Relaxed structures: Pd6Au5Zn

The amount of Pt in Pd6Au5Zn was varied, by putting it in place of one Au atom (site 2 of 3) in cells of 60, 36 and 24 atoms. In each cell the atoms and the lattice relaxed.

Pt substituting for Au (site 2 of 3) in Pd6Au5Zn (Immm), 4% Pt, relaxed in PBEsol:
{"group": "C2", "cell": {"a": 14.274, "b": 12.083, "c": 11.063, "beta": 104.45}, "sites": [["Au", "2a", 0, 0.0297, 0], ["Au", "2a", 0, 0.3697, 0], ["Au", "2a", 0, 0.7002, 0], ["Au", "2b", 0, 0.3635, 0.5], ["Au", "4c", 0.0988, 0.8719, 0.4011], ["Au", "4c", 0.099, 0.1988, 0.4012], ["Au", "4c", 0.1, 0.5369, 0.8997], ["Au", "4c", 0.1001, 0.8632, 0.9003], ["Au", "4c", 0.1003, 0.5299, 0.3999], ["Au", "4c", 0.1993, 0.3623, 0.3003], ["Au", "4c", 0.1999, 0.7003, 0.7995], ["Au", "4c", 0.2, 0.3695, 0.7998], ["Au", "4c", 0.2002, 0.0371, 0.3003], ["Au", "4c", 0.2012, 0.03, 0.8011], ["Pd", "4c", 0.0029, 0.3634, 0.7536], ["Pd", "4c", 0.0034, 0.036, 0.7527], ["Pd", "4c", 0.0055, 0.7007, 0.2591], ["Pd", "4c", 0.094, 0.1994, 0.1421], ["Pd", "4c", 0.0975, 0.5362, 0.646], ["Pd", "4c", 0.0979, 0.8656, 0.6463], ["Pd", "4c", 0.1019, 0.5359, 0.1538], ["Pd", "4c", 0.1024, 0.8642, 0.1546], ["Pd", "4c", 0.1055, 0.1989, 0.6577], ["Pd", "4c", 0.1941, 0.7004, 0.541], ["Pd", "4c", 0.1971, 0.3634, 0.0461], ["Pd", "4c", 0.1977, 0.0361, 0.0466], ["Pd", "4c", 0.2017, 0.036, 0.5542], ["Pd", "4c", 0.2029, 0.3637, 0.554], ["Pd", "4c", 0.2049, 0.7002, 0.0579], ["Pt", "2b", 0, 0.0369, 0.5], ["Zn", "2b", 0, 0.7002, 0.5], ["Zn", "4c", 0.1003, 0.1998, 0.9002], ["Zn", "4c", 0.1997, 0.7002, 0.2998]]}

Pt substituting for Au (site 2 of 3) in Pd6Au5Zn (Immm), 4% Pt, relaxed in r2SCAN (doubtful: it relaxed to a cell whose proportions differ from the given one's by over 8%):
{"group": "C2", "cell": {"a": 14.579, "b": 12.725, "c": 11.023, "beta": 111.38}, "sites": [["Au", "2a", 0, 0.0244, 0], ["Au", "2a", 0, 0.3745, 0], ["Au", "2a", 0, 0.7006, 0], ["Au", "2b", 0, 0.3616, 0.5], ["Au", "4c", 0.0991, 0.1988, 0.4013], ["Au", "4c", 0.0994, 0.8766, 0.4012], ["Au", "4c", 0.0997, 0.5388, 0.8991], ["Au", "4c", 0.1, 0.8614, 0.9008], ["Au", "4c", 0.1009, 0.5247, 0.3996], ["Au", "4c", 0.1994, 0.3745, 0.7987], ["Au", "4c", 0.1995, 0.7006, 0.7989], ["Au", "4c", 0.1996, 0.3607, 0.2995], ["Au", "4c", 0.2005, 0.0388, 0.3014], ["Au", "4c", 0.2011, 0.025, 0.8024], ["Pd", "4c", 0.0042, 0.3609, 0.7562], ["Pd", "4c", 0.005, 0.0383, 0.7549], ["Pd", "4c", 0.0096, 0.7006, 0.2644], ["Pd", "4c", 0.0906, 0.1992, 0.1368], ["Pd", "4c", 0.095, 0.539, 0.6425], ["Pd", "4c", 0.0957, 0.8639, 0.6441], ["Pd", "4c", 0.1039, 0.5385, 0.1556], ["Pd", "4c", 0.1048, 0.8617, 0.1578], ["Pd", "4c", 0.1087, 0.1985, 0.6631], ["Pd", "4c", 0.1905, 0.7004, 0.5356], ["Pd", "4c", 0.1954, 0.3609, 0.0427], ["Pd", "4c", 0.1962, 0.0385, 0.0453], ["Pd", "4c", 0.203, 0.0384, 0.5578], ["Pd", "4c", 0.2046, 0.3609, 0.5561], ["Pd", "4c", 0.2089, 0.7003, 0.0629], ["Pt", "2b", 0, 0.0387, 0.5], ["Zn", "2b", 0, 0.7014, 0.5], ["Zn", "4c", 0.1, 0.1995, 0.9003], ["Zn", "4c", 0.1999, 0.7, 0.2997]]}

Pt substituting for Au (site 2 of 3) in Pd6Au5Zn (Immm), 6.67% Pt, relaxed in PBEsol:
{"group": "Imm2", "cell": {"a": 7.703, "b": 11.997, "c": 11.977}, "sites": [["Au", "2a", 0, 0, 0.0004], ["Au", "2a", 0, 0, 0.3313], ["Au", "2a", 0, 0, 0.6676], ["Au", "2b", 0, 0.5, 0.1644], ["Au", "4d", 0, 0.1662, 0.8364], ["Au", "4d", 0, 0.1672, 0.1631], ["Au", "4d", 0, 0.3324, 0.3312], ["Au", "4d", 0, 0.3347, 0.9989], ["Au", "4d", 0, 0.3348, 0.6703], ["Pd", "4c", 0.2397, 0, 0.4991], ["Pd", "4c", 0.244, 0.5, 0.3359], ["Pd", "4c", 0.2441, 0.5, 0.6653], ["Pd", "8e", 0.2372, 0.3333, 0.5002], ["Pd", "8e", 0.2438, 0.1668, 0.6641], ["Pd", "8e", 0.2454, 0.1657, 0.3356], ["Pt", "2b", 0, 0.5, 0.8361], ["Zn", "2b", 0, 0.5, 0.5001], ["Zn", "4d", 0, 0.1666, 0.5]]}

Pt substituting for Au (site 2 of 3) in Pd6Au5Zn (Immm), 6.67% Pt, relaxed in r2SCAN (doubtful: it relaxed to a cell whose proportions differ from the given one's by over 8%):
{"group": "Imm2", "cell": {"a": 7.331, "b": 12.478, "c": 12.448}, "sites": [["Au", "2a", 0, 0, 0.3273], ["Au", "2a", 0, 0, 0.6734], ["Au", "2a", 0, 0, 0.9996], ["Au", "2b", 0, 0.5, 0.8377], ["Au", "4d", 0, 0.1664, 0.1611], ["Au", "4d", 0, 0.1672, 0.8395], ["Au", "4d", 0, 0.3319, 0.6741], ["Au", "4d", 0, 0.3349, 0.3249], ["Au", "4d", 0, 0.3349, 0.0009], ["Pd", "4c", 0.2317, 0, 0.5008], ["Pd", "4c", 0.2401, 0.5, 0.6622], ["Pd", "4c", 0.2411, 0.5, 0.3363], ["Pd", "8e", 0.2284, 0.3333, 0.5], ["Pd", "8e", 0.24, 0.1668, 0.3379], ["Pd", "8e", 0.2422, 0.1651, 0.6625], ["Pt", "2b", 0, 0.5, 0.1617], ["Zn", "2b", 0, 0.5, 0.4995], ["Zn", "4d", 0, 0.1665, 0.5]]}

Pt substituting for Au (site 2 of 3) in Pd6Au5Zn (Immm), 10% Pt, relaxed in PBEsol:
24
Lattice="1.9936 3.8602 -5.9766 1.9936 -3.8602 -5.9766 -7.9806 0 -0.0021" pbc="T T T"
Au -2.017 0 -11.944
Au 2.01 0 -11.943
Pt -3.994 0 -9.996
Au -0.002 0 -9.998
Pd -3.993 -1.887 -7.953
Au -2.019 0 -8.009
Au 2.016 0 -8
Pd -3.993 1.887 -7.953
Pd -0.001 -1.878 -7.938
Pd -0.001 1.878 -7.938
Pd -5.984 -1.848 -5.975
Pd -2 -1.832 -5.976
Zn -3.994 0 -5.973
Zn 0 0 -5.984
Pd -5.984 1.848 -5.975
Pd -2 1.832 -5.976
Pd -4.003 -1.894 -4.009
Pd 0.01 -1.895 -4.017
Au -5.984 0 -3.968
Au -1.999 0 -3.958
Pd -4.003 1.894 -4.009
Pd 0.01 1.895 -4.017
Au -0.002 0 -1.969
Au -3.988 0 -1.943

Pt substituting for Au (site 2 of 3) in Pd6Au5Zn (Immm), 10% Pt, relaxed in r2SCAN:
24
Lattice="2.0274 3.8559 -6.0484 2.0274 -3.8559 -6.0484 -8.1059 0 0.0013" pbc="T T T"
Au -2.047 0 -12.082
Au 2.051 0 -12.083
Pt -4.052 0 -10.124
Au 0.002 0 -10.129
Au -2.05 0 -8.125
Au 2.054 0 -8.118
Pd -4.052 -1.877 -8.037
Pd 0.002 -1.862 -8.022
Pd -4.052 1.877 -8.037
Pd 0.002 1.862 -8.022
Zn 0.003 0 -6.056
Pd -6.075 -1.822 -6.044
Pd -2.03 -1.805 -6.045
Zn -4.055 0 -6.043
Pd -6.075 1.822 -6.044
Pd -2.03 1.805 -6.045
Pd -4.064 -1.878 -4.064
Pd 0.013 -1.88 -4.075
Pd -4.064 1.878 -4.064
Pd 0.013 1.88 -4.075
Au -6.076 0 -3.994
Au -2.03 0 -3.983
Au -0.003 0 -1.982
Au -4.049 0 -1.948

Pt substituting for Au (site 2 of 3) in Pd6Au5Zn (Immm), 10% Pt, relaxed in HSE06:
24
Lattice="2.0723 3.7332 -6.1498 2.0723 -3.7332 -6.1498 -8.2772 0 0.004" pbc="T T T"
Au -2.088 0 -12.281
Au 2.1 0 -12.285
Pt -4.133 0 -10.306
Au 0.005 0 -10.318
Au -2.09 0 -8.307
Au 2.1 0 -8.295
Pd -4.135 -1.806 -8.161
Pd -4.135 1.806 -8.161
Pd 0.005 -1.785 -8.146
Pd 0.005 1.785 -8.146
Zn 0.009 0 -6.151
Pd -6.201 -1.735 -6.141
Pd -2.071 -1.712 -6.147
Zn -4.142 0 -6.149
Pd -6.201 1.735 -6.141
Pd -2.071 1.712 -6.147
Pd 0.015 -1.806 -4.152
Pd 0.015 1.806 -4.152
Pd -4.149 -1.8 -4.14
Pd -4.149 1.8 -4.14
Au -6.206 0 -4.015
Au -2.068 0 -4.003
Au -4.132 0 -1.962
Au -0.004 0 -1.996

Pt substituting for Au (site 2 of 3) in Pd6Au5Zn (Immm), 10% Pt, relaxed in HSEsol:
24
Lattice="2.0444 3.7055 -6.0693 2.0444 -3.7055 -6.0693 -8.1656 0 0.004" pbc="T T T"
Au -2.058 0 -12.122
Au 2.069 0 -12.125
Pt -4.078 0 -10.17
Au 0.005 0 -10.18
Au -2.06 0 -8.191
Au 2.07 0 -8.182
Pd -4.079 -1.794 -8.056
Pd -4.079 1.794 -8.056
Pd 0.005 -1.776 -8.042
Pd 0.005 1.776 -8.042
Pd -6.117 -1.727 -6.061
Pd -2.043 -1.706 -6.066
Zn -4.085 0 -6.067
Zn 0.007 0 -6.071
Pd -6.117 1.727 -6.061
Pd -2.043 1.706 -6.066
Pd -4.092 -1.791 -4.083
Pd 0.014 -1.795 -4.095
Pd -4.092 1.791 -4.083
Pd 0.014 1.795 -4.095
Au -6.122 0 -3.966
Au -2.041 0 -3.956
Au -0.003 0 -1.971
Au -4.076 0 -1.94
